Relaxed structures: BaIrIn4

In BaIrIn4, one In atom in 16 (next to 2 Ir) was replaced by Hg or Pb. All runs used one cell of 24 atoms, in which the atoms and the lattice relaxed.

Hg substituting for In (next to 2 Ir) in BaIrIn4 (Pmma), 1 in 16, relaxed in r2SCAN:
{"group": "C2/m", "cell": {"a": 16.084, "b": 8.77, "c": 11.838, "beta": 132.47}, "sites": [["Ba", "4i", 0.0696, 0.5, 0.7484], ["Ba", "4i", 0.0743, 0, 0.7534], ["Hg", "2a", 0, 0, 0], ["In", "2b", 0, 0.5, 0], ["In", "4i", 0.2494, 0.5, 0.4989], ["In", "8j", 0.0975, 0.2457, 0.2482], ["In", "8j", 0.1359, 0.2477, 0.5684], ["In", "8j", 0.1829, 0.2473, 0.0704], ["Ir", "4i", 0.2142, 0.5, 0.2482], ["Ir", "4i", 0.2217, 0, 0.2557]]}

Hg substituting for In (next to 2 Ir) in BaIrIn4 (Pmma), 1 in 16, relaxed in PBEsol:
{"group": "C2/m", "cell": {"a": 15.794, "b": 8.679, "c": 11.696, "beta": 132.2}, "sites": [["Ba", "4i", 0.068, 0.5, 0.7484], ["Ba", "4i", 0.0726, 0, 0.753], ["Hg", "2a", 0, 0, 0], ["In", "2b", 0, 0.5, 0], ["In", "4i", 0.249, 0.5, 0.4986], ["In", "8j", 0.0978, 0.2457, 0.2477], ["In", "8j", 0.1321, 0.2477, 0.5667], ["In", "8j", 0.1848, 0.2474, 0.0683], ["Ir", "4i", 0.2167, 0.5, 0.2483], ["Ir", "4i", 0.2236, 0, 0.2553]]}

Hg substituting for In (next to 2 Ir) in BaIrIn4 (Pmma), 1 in 16, relaxed in HSE06:
{"group": "C2/m", "cell": {"a": 15.994, "b": 8.716, "c": 11.843, "beta": 132.19}, "sites": [["Ba", "4i", 0.0696, 0.5, 0.7482], ["Ba", "4i", 0.075, 0, 0.7536], ["Hg", "2a", 0, 0, 0], ["In", "2b", 0, 0.5, 0], ["In", "4i", 0.2489, 0.5, 0.4985], ["In", "8j", 0.0974, 0.2454, 0.2483], ["In", "8j", 0.1352, 0.2473, 0.5679], ["In", "8j", 0.1829, 0.2468, 0.07], ["Ir", "4i", 0.2133, 0.5, 0.2482], ["Ir", "4i", 0.2213, 0, 0.2561]]}

Pb substituting for In (next to 2 Ir) in BaIrIn4 (Pmma), 1 in 16, relaxed in r2SCAN:
{"group": "C2/m", "cell": {"a": 16.014, "b": 8.907, "c": 11.791, "beta": 132.53}, "sites": [["Ba", "4i", 0.0707, 0, 0.7485], ["Ba", "4i", 0.0714, 0.5, 0.7475], ["In", "2b", 0, 0.5, 0], ["In", "4i", 0.2466, 0, 0.4974], ["In", "8j", 0.0984, 0.254, 0.2533], ["In", "8j", 0.1376, 0.2498, 0.5707], ["In", "8j", 0.1844, 0.2535, 0.0698], ["Ir", "4i", 0.2157, 0.5, 0.2494], ["Ir", "4i", 0.2185, 0, 0.2521], ["Pb", "2a", 0, 0, 0]]}

Pb substituting for In (next to 2 Ir) in BaIrIn4 (Pmma), 1 in 16, relaxed in PBEsol:
{"group": "C2/m", "cell": {"a": 15.727, "b": 8.85, "c": 11.629, "beta": 132.33}, "sites": [["Ba", "4i", 0.0693, 0, 0.749], ["Ba", "4i", 0.0696, 0.5, 0.7476], ["In", "2b", 0, 0.5, 0], ["In", "4i", 0.2468, 0, 0.4974], ["In", "8j", 0.0993, 0.2538, 0.2534], ["In", "8j", 0.1336, 0.2494, 0.569], ["In", "8j", 0.1865, 0.2533, 0.0685], ["Ir", "4i", 0.2186, 0.5, 0.2497], ["Ir", "4i", 0.2216, 0, 0.2521], ["Pb", "2a", 0, 0, 0]]}

Pb substituting for In (next to 2 Ir) in BaIrIn4 (Pmma), 1 in 16, relaxed in HSE06:
{"group": "C2/m", "cell": {"a": 15.917, "b": 8.884, "c": 11.767, "beta": 132.37}, "sites": [["Ba", "4i", 0.0708, 0, 0.7485], ["Ba", "4i", 0.0718, 0.5, 0.7476], ["In", "2b", 0, 0.5, 0], ["In", "4i", 0.247, 0, 0.4976], ["In", "8j", 0.0982, 0.254, 0.253], ["In", "8j", 0.137, 0.2498, 0.5704], ["In", "8j", 0.1844, 0.2536, 0.0692], ["Ir", "4i", 0.2156, 0.5, 0.2497], ["Ir", "4i", 0.2172, 0, 0.2511], ["Pb", "2a", 0, 0, 0]]}

Pb substituting for In (next to 2 Ir) in BaIrIn4 (Pmma), 1 in 16, relaxed in HISS:
{"group": "C2/m", "cell": {"a": 15.861, "b": 8.842, "c": 11.734, "beta": 132.4}, "sites": [["Ba", "4i", 0.0706, 0, 0.748], ["Ba", "4i", 0.0716, 0.5, 0.7476], ["In", "2b", 0, 0.5, 0], ["In", "4i", 0.247, 0, 0.4977], ["In", "8j", 0.0986, 0.254, 0.2531], ["In", "8j", 0.1375, 0.25, 0.5705], ["In", "8j", 0.1841, 0.2536, 0.0694], ["Ir", "4i", 0.2153, 0.5, 0.2498], ["Ir", "4i", 0.2164, 0, 0.251], ["Pb", "2a", 0, 0, 0]]}
